Relaxed structures: CdZnIn4O8

One point defect at a time was put into CdZnIn4O8: In vacancy; In interstitial; Li interstitial. The perfect cell has 28 atoms. Its lattice was held, and the atoms relaxed.

CdZnIn4O8 (F-43m), relaxed in PBEsol (Quantum ESPRESSO):
{"group": "F-43m", "cell": {"a": 9.05}, "sites": [["Cd", "4d", 0.25, 0.25, 0.75], ["In", "16e", 0.1253, 0.1253, 0.1253], ["O", "16e", 0.1122, 0.1122, 0.8878], ["O", "16e", 0.1313, 0.1313, 0.3687], ["Zn", "4b", 0, 0, 0.5]]}

A neutral In vacancy in CdZnIn4O8 (F-43m), 28-atom cell, spin-polarized, relaxed in PBEsol (Quantum ESPRESSO):
27
Lattice="0 -4.5249 -4.5249 0 -4.5249 4.5249 -9.0498 0 0" pbc="T T T"
Zn -4.533 -4.501 -4.501
O -8.008 -3.534 -3.534
In -1.117 -3.365 -3.365
O -5.722 -5.715 -3.322
O -1.014 -5.479 -3.314
O -3.339 -3.307 -3.307
Cd -6.782 -2.288 -2.288
Cd -2.327 -6.743 -2.218
O -5.722 -7.847 -1.19
O -7.817 -5.757 -1.232
O -1.179 -3.593 -1.241
O -3.549 -1.187 -1.187
In -5.659 -5.652 -1.127
In -3.336 -3.32 -1.097
O -1.014 -7.839 -0.954
O -3.54 -5.493 -0.968
O -5.531 -3.503 -1.004
O -7.931 -1.022 -1.022
Zn -8.993 -4.588 -0.063
O -1.179 -5.766 0.932
O -5.531 -5.529 1.022
O -3.493 -3.481 1.044
In -5.657 -3.385 1.14
In -7.952 -1.176 1.078
In -3.336 -5.622 1.205
O -7.875 -3.375 1.15
In -7.952 -3.447 3.349

A neutral In interstitial in CdZnIn4O8 (F-43m), 28-atom cell, relaxed in PBEsol (Quantum ESPRESSO):
29
Lattice="0 -4.5249 -4.5249 0 -4.5249 4.5249 -9.0498 0 0" pbc="T T T"
Zn -4.434 -4.6 -4.417
O -0.847 -5.603 -3.414
In -1.144 -3.474 -3.369
In -7.771 -5.759 -3.258
O -5.583 -5.762 -3.255
O -7.939 -3.531 -3.322
O -3.296 -3.357 -3.343
Cd -2.129 -6.847 -2.17
O -1.406 -3.237 -1.255
In -3.508 -3.323 -1.169
O -5.516 -7.959 -1.058
O -7.56 -5.92 -1.099
In -5.391 -5.798 -1.072
In -7.61 -3.398 -1.094
O -3.296 -1.149 -1.135
In -7.686 -8.053 -0.964
O -3.312 -5.505 -0.961
O -7.939 -1.17 -0.961
In -1.144 -1.123 -1.018
O -0.816 -8.072 -0.945
O -5.557 -3.582 -0.91
Zn -0.594 -4.473 -0.019
O -3.312 -3.531 1.013
O -5.443 -5.573 1.081
In -3.33 -5.691 1.199
Cd -7.605 -5.756 1.264
O -1.118 -5.777 1.285
In -5.391 -3.42 1.306
O -7.56 -3.393 1.428

A neutral Li interstitial in CdZnIn4O8 (F-43m), 28-atom cell, relaxed in PBEsol (Quantum ESPRESSO):
29
Lattice="0 -4.5249 -4.5249 0 -4.5249 4.5249 -9.0498 0 0" pbc="T T T"
O -8.086 -3.618 -3.601
In -1.134 -3.408 -3.406
O -3.281 -3.267 -3.241
Cd -2.272 -6.759 -2.242
O -5.711 -7.838 -1.153
O -7.856 -5.73 -1.22
In -5.682 -5.599 -1.167
O -1.158 -3.345 -1.196
In -3.316 -3.417 -1.071
O -3.432 -1.165 -1.13
O -3.542 -5.537 -0.988
O -5.539 -3.403 -1.023
Li -5.333 -1.552 -0.797
Zn -9.042 -4.558 -0.022
Zn -4.454 -8.735 0.122
O -5.541 -5.564 1.033
O -3.517 -3.505 1.05
O -1.036 -1.04 0.988
In -7.936 -1.213 1.093
O -5.687 -1.164 1.101
O -1.182 -5.728 1.187
In -3.376 -5.63 1.174
O -7.853 -3.386 1.162
In -5.659 -3.436 1.197
Cd -6.945 -6.864 2.065
In -7.941 -3.421 3.336
In -1.142 -5.67 3.377
O -7.997 -5.586 3.462
O -1.043 -3.533 3.49
